Relaxed structures: Mn4Co8SnPb3

A uniaxial stress strained Mn4Co8SnPb3 along [001]. Positive strain is tensile. The atoms and the rest of the lattice relaxed, so that the only stress is the imposed one.

Mn4Co8SnPb3 (Pm-3m), -1.6% uniaxial strain along [001], spin-polarized, relaxed in PBEsol (VASP):
{"group": "P4/mmm", "cell": {"a": 6.017, "c": 5.885}, "sites": [["Co", "8r", 0.2463, 0.2463, 0.2465], ["Mn", "1b", 0, 0, 0.5], ["Mn", "1d", 0.5, 0.5, 0.5], ["Mn", "2f", 0, 0.5, 0], ["Pb", "1c", 0.5, 0.5, 0], ["Pb", "2e", 0, 0.5, 0.5], ["Sn", "1a", 0, 0, 0]]}

Mn4Co8SnPb3 (Pm-3m), -0.8% uniaxial strain along [001], spin-polarized, relaxed in PBEsol (VASP):
{"group": "P4/mmm", "cell": {"a": 5.998, "c": 5.932}, "sites": [["Co", "8r", 0.2463, 0.2463, 0.2464], ["Mn", "1b", 0, 0, 0.5], ["Mn", "1d", 0.5, 0.5, 0.5], ["Mn", "2f", 0, 0.5, 0], ["Pb", "1c", 0.5, 0.5, 0], ["Pb", "2e", 0, 0.5, 0.5], ["Sn", "1a", 0, 0, 0]]}

Mn4Co8SnPb3 (Pm-3m), +0.8% uniaxial strain along [001], spin-polarized, relaxed in PBEsol (VASP):
{"group": "P4/mmm", "cell": {"a": 5.962, "c": 6.028}, "sites": [["Co", "8r", 0.2464, 0.2464, 0.2463], ["Mn", "1b", 0, 0, 0.5], ["Mn", "1d", 0.5, 0.5, 0.5], ["Mn", "2f", 0, 0.5, 0], ["Pb", "1c", 0.5, 0.5, 0], ["Pb", "2e", 0, 0.5, 0.5], ["Sn", "1a", 0, 0, 0]]}

Mn4Co8SnPb3 (Pm-3m), +1.6% uniaxial strain along [001], spin-polarized, relaxed in PBEsol (VASP):
{"group": "P4/mmm", "cell": {"a": 5.945, "c": 6.076}, "sites": [["Co", "8r", 0.2464, 0.2464, 0.2462], ["Mn", "1b", 0, 0, 0.5], ["Mn", "1d", 0.5, 0.5, 0.5], ["Mn", "2f", 0, 0.5, 0], ["Pb", "1c", 0.5, 0.5, 0], ["Pb", "2e", 0, 0.5, 0.5], ["Sn", "1a", 0, 0, 0]]}

Mn4Co8SnPb3 (Pm-3m), +1.6% uniaxial strain along [001], other dimensions held, spin-polarized, relaxed in PBEsol (VASP):
{"group": "P4/mmm", "cell": {"a": 5.98, "c": 6.076}, "sites": [["Co", "8r", 0.2463, 0.2463, 0.2462], ["Mn", "1b", 0, 0, 0.5], ["Mn", "1d", 0.5, 0.5, 0.5], ["Mn", "2f", 0, 0.5, 0], ["Pb", "1c", 0.5, 0.5, 0], ["Pb", "2e", 0, 0.5, 0.5], ["Sn", "1a", 0, 0, 0]]}
